Crystal record: AgCoVF6 (Cmm2)

The starting structure is that of LiCoNiF6 (P42nm), with Ni replaced by V, and Li replaced by Ag.

Method
VASP relaxed the atoms and the lattice in PBE+U, with PBE PAW potentials (F, V_pv, Co, Ag), a 520 eV cutoff, Gaussian smearing of 0.05 eV, U = 3.25 eV on V d, U = 3.32 eV on Co d and 5×5×2 k-points along the computed cell's own vectors. r2SCAN was run once at that geometry, with no U, from the same starting spins. The spins are collinear and spin–orbit coupling is left out, so no moment has an orbital part. An atom's moment is the part within a sphere round it, so the atoms' moments needn't add up to the cell's. In a test, such moments on V to Ni lay typically 0.2 to 0.4 μB from measured ordered moments. In a test, a search of spin orders like the one below ended with antiparallel spins for three in four known antiferromagnets, and with parallel ones for seven in eight ferromagnets.

Computing times, on virtual CPUs of a shared Intel Xeon server
Method | k-points | Work | Runs | Total CPU time
PBE+U (VASP) | 5×5×2 | 1 cell of 18 atoms, relaxed | 9 | 16 h
r2SCAN (VASP) | 5×5×2 | 1 cell of 18 atoms, fixed geometry | 1 | 3.1 h
A total includes any relaxation, mostly from another method's geometry, and further runs for band edges, spin states, other properties or references, whose cells and meshes can differ.

The PBE+U formation energy is against the pure elements, each relaxed by the same method but with no U on V or Co. It includes the fitted corrections of Wang et al. (2021) that the Materials Project uses: −0.462 eV for each F, −1.700 eV for each V and −1.638 eV for each Co. In a test on known compounds, such values lay typically 0.05 eV per atom from measured enthalpies, and over 0.18 in one case of ten. It doesn't show whether the crystal is stable against other compounds.

Structure
The crystal is orthorhombic, Cmm2 (No. 35), with a = 7.127 Å, b = 7.136 Å, c = 9.803 Å. These and the sites are of the conventional cell, and the computed one has 18 atoms.

Element | Site | Position | Spin moment in PBE+U (μB) | Spin moment in r2SCAN (μB)
F | 4d | 0.1713, 0, 0.1708 | −0.02 | −0.03
F | 4e | 0, 0.3279, 0.6737 | 0.02 | 0.03
F | 4d | 0.2254, 0, 0.8563 | −0.02 | −0.03
F | 4e | 0, 0.2722, 0.3608 | 0.02 | 0.03
F | 4d | 0.2158, 0, 0.4674 | 0.02 | 0.03
F | 4e | 0, 0.2876, 0.9726 | −0.02 | −0.02
V | 2b | 0, 1/2, 0.8349 | 1.89 | 1.86
V | 2a | 0, 0, 0.3320 | −1.89 | −1.83
Co | 2b | 0, 1/2, 0.4982 | 2.81 | 2.73
Co | 2a | 0, 0, 0.9951 | −2.81 | −2.78
Ag | 2b | 0, 1/2, 0.1720 | 0.00 | 0.01
Ag | 2a | 0, 0, 0.6645 | 0.00 | 0.00

Results
Net spin moment of the 18-atom cell: PBE+U gives 0.00 μB, r2SCAN gives 0.00 μB
Formation energy: PBE+U gives −2.456 eV/atom
Volume: PBE+U gives 13.85 Å³ per atom

In PBE+U the state given has antiparallel spins that cancel, and a gap at the computed k-points. Its spins started with sizes of 3 μB on V and 4 μB on Co. The crystal was first relaxed from a start with parallel spins, and two other patterns of signs were then tried at that geometry. The lower lay 82 meV per atom of Co or V below the first state, so it was relaxed in its turn and is the one given. The first had parallel spins, with a net moment of 10.00 μB for this cell. An order that wasn't tried may lie lower. The relaxation kept the symmetry of the atoms and their starting spins. Any distortions of under 0.02 Å were then averaged out. The crystal started in the space group P42nm and ended in Cmm2. That change may belong to this one state at 0 K, and need not be seen in a sample.